Relaxed structures: WGeSi

Films of WGeSi with (110) faces were cut to different thicknesses. Each has the bulk's composition, and bare surfaces. The in-plane lattice was held at the bulk's, and all atoms relaxed.

The (110) surface of WGeSi (I4mm), 4.6 Å film, relaxed in PBEsol (GPAW):
6
Lattice="4.6211 0 0 -2.2956 3.9933 0 0 0 15.3031" pbc="T T F"
Ge 1.193 0.686 6.189
Si 1.124 3.303 6.46
W -1.14 2.001 6.793
W 0.008 0.005 8.51
Si 2.272 1.306 8.843
Ge 0.046 2.683 9.114

The (110) surface of WGeSi (I4mm), 6.9 Å film, relaxed in PBEsol (GPAW):
9
Lattice="4.6211 0 0 -2.2956 3.9933 0 0 0 17.6063" pbc="T T F"
Ge 1.098 0.631 6.296
Si 1.213 3.354 6.507
W 3.451 1.984 6.682
W 0.033 0.019 8.803
Si 2.33 1.34 8.803
Ge 0.033 2.676 8.803
W 3.451 1.984 10.925
Si 1.213 3.354 11.099
Ge 1.098 0.631 11.31

The (110) surface of WGeSi (I4mm), 9.2 Å film, relaxed in PBEsol (GPAW):
12
Lattice="4.6211 0 0 -2.2956 3.9933 0 0 0 19.9094" pbc="T T F"
Ge 1.1 0.632 6.319
Si 1.219 3.357 6.491
W 3.45 1.983 6.646
Si 2.335 1.342 8.782
Ge 0.022 2.669 8.789
W 2.324 3.993 8.829
Ge 1.17 0.672 11.121
W 3.472 1.996 11.08
Si 1.187 3.339 11.128
W 2.302 3.98 13.264
Si 2.367 1.361 13.418
Ge -0.048 2.629 13.59

The (110) surface of WGeSi (I4mm), 11.5 Å film, relaxed in PBEsol (GPAW):
15
Lattice="4.6211 0 0 -2.2956 3.9933 0 0 0 22.2125" pbc="T T F"
Ge 1.098 0.631 6.327
Si 1.217 3.356 6.507
W 3.45 1.983 6.642
Si 2.334 1.342 8.767
Ge 0.012 2.664 8.79
W 2.32 3.99 8.845
Ge 1.172 0.674 11.106
W 3.462 1.99 11.106
Si 1.201 3.347 11.106
Si 2.334 1.342 13.446
Ge 0.012 2.664 13.422
W 2.32 3.99 13.368
W 3.45 1.983 15.57
Si 1.217 3.356 15.705
Ge 1.098 0.631 15.885
